Relaxed structures: Pd14CuBi

One point defect at a time was put into Pd14CuBi: Pd vacancy (site 4 of 7); Pd vacancy (site 5 of 7). The perfect cell has 32 atoms. Its lattice was held, and the atoms relaxed.

A neutral Pd vacancy (site 4 of 7) in Pd14CuBi (Amm2), 32-atom cell, relaxed in r2SCAN:
31
Lattice="0 -5.6173 0 9.1078 0 0 0 0 9.5572" pbc="T T T"
Pd 9.085 -2.809 0.013
Pd 2.258 -4.2 0.734
Pd 2.258 -1.418 0.734
Pd 6.785 -4.195 0.753
Pd 6.785 -1.422 0.753
Cu 4.534 -2.809 1.483
Bi 4.508 0 1.469
Pd 0.004 -4.206 2.396
Pd 0.004 -1.412 2.396
Pd 2.302 -2.809 3.149
Pd 6.828 -2.809 3.129
Pd 2.234 0 3.189
Pd 6.883 0 3.155
Pd 4.564 -4.219 3.864
Pd 4.564 -1.398 3.864
Pd 0.043 -2.809 4.801
Pd 0.028 0 4.81
Pd 6.85 -4.23 5.53
Pd 6.85 -1.387 5.53
Pd 2.318 -4.263 5.617
Pd 2.318 -1.355 5.617
Cu 4.619 0 6.243
Bi 4.555 -2.809 6.262
Pd 0.03 -4.235 7.199
Pd 0.03 -1.382 7.199
Pd 6.858 -2.809 7.934
Pd 6.818 0 7.907
Pd 2.204 -2.809 7.961
Pd 4.497 -4.221 8.61
Pd 4.497 -1.396 8.61
Pd 9.105 0 9.555

A neutral Pd vacancy (site 4 of 7) in Pd14CuBi (Amm2), 32-atom cell, relaxed in PBEsol:
31
Lattice="0 -5.5578 0 9.0456 0 0 0 0 9.4933" pbc="T T T"
Pd 2.238 -4.155 0.727
Pd 6.756 -4.151 0.746
Pd 2.238 -1.403 0.727
Pd 6.756 -1.407 0.746
Cu 4.508 -2.779 1.488
Bi 4.484 0 1.478
Pd 0.004 -4.162 2.364
Pd 0.004 -1.396 2.364
Pd 2.286 -2.779 3.126
Pd 6.779 -2.779 3.11
Pd 6.834 0 3.135
Pd 2.219 0 3.164
Pd 4.531 -4.173 3.86
Pd 4.531 -1.384 3.86
Pd 0.036 -2.779 4.75
Pd 0.024 0 4.761
Pd 6.806 -4.186 5.493
Pd 6.806 -1.372 5.493
Pd 2.286 -4.215 5.568
Pd 2.286 -1.343 5.568
Bi 4.518 -2.779 6.239
Cu 4.573 0 6.225
Pd 0.027 -4.187 7.132
Pd 0.027 -1.371 7.132
Pd 2.194 -2.779 7.905
Pd 6.813 -2.779 7.882
Pd 6.77 0 7.856
Pd 4.474 -4.174 8.578
Pd 4.474 -1.384 8.578
Pd 9.029 -2.779 9.488
Pd 0.001 0 9.473

A neutral Pd vacancy (site 5 of 7) in Pd14CuBi (Amm2), 32-atom cell, relaxed in r2SCAN:
31
Lattice="0 -5.6173 0 9.1078 0 0 0 0 9.5572" pbc="T T T"
Pd 2.278 -4.191 0.747
Pd 6.83 -4.191 0.747
Pd 2.283 -1.426 0.756
Pd 6.825 -1.426 0.756
Bi 4.554 -5.612 1.481
Cu 4.554 -2.808 1.496
Pd 0 -4.206 2.402
Pd 0 -1.416 2.405
Pd 2.283 -2.808 3.147
Pd 6.825 -2.808 3.147
Pd 2.225 -5.616 3.173
Pd 6.883 -5.616 3.173
Pd 4.554 -4.219 3.864
Pd 4.554 -1.395 3.862
Pd 0 -2.801 4.838
Pd 0 -0.01 4.838
Pd 2.287 -4.231 5.554
Pd 6.821 -4.231 5.554
Pd 2.255 -1.379 5.557
Pd 6.853 -1.379 5.557
Cu 4.554 -5.615 6.275
Bi 4.554 -2.795 6.266
Pd 0 -4.25 7.181
Pd 2.167 -2.784 7.922
Pd 6.94 -2.784 7.922
Pd 2.252 -0.018 7.905
Pd 6.856 -0.018 7.905
Pd 4.554 -4.203 8.629
Pd 4.554 -1.413 8.638
Pd 0 -0.024 9.52
Pd 0 -2.807 9.553

A neutral Pd vacancy (site 5 of 7) in Pd14CuBi (Amm2), 32-atom cell, relaxed in PBEsol:
31
Lattice="0 -5.5578 0 9.0456 0 0 0 0 9.4933" pbc="T T T"
Pd 2.254 -4.146 0.739
Pd 6.791 -4.146 0.739
Pd 2.255 -1.41 0.747
Pd 6.79 -1.41 0.747
Bi 4.523 -5.553 1.49
Cu 4.523 -2.777 1.5
Pd 0 -4.164 2.369
Pd 0 -1.401 2.372
Pd 2.27 -2.778 3.125
Pd 6.776 -2.778 3.125
Pd 2.21 -5.557 3.151
Pd 6.835 -5.557 3.151
Pd 4.523 -4.173 3.861
Pd 4.523 -1.381 3.858
Pd 0 -2.773 4.783
Pd 0 -0.008 4.786
Pd 2.26 -4.186 5.514
Pd 6.786 -4.186 5.514
Pd 2.228 -1.366 5.517
Pd 6.818 -1.366 5.517
Cu 4.523 -5.554 6.247
Bi 4.523 -2.764 6.242
Pd 0 -4.202 7.119
Pd 2.158 -2.758 7.869
Pd 6.888 -2.758 7.869
Pd 2.241 -0.017 7.851
Pd 6.805 -0.017 7.851
Pd 4.523 -4.16 8.593
Pd 4.523 -1.398 8.603
Pd 0 -0.022 9.441
Pd 0 -2.778 9.473
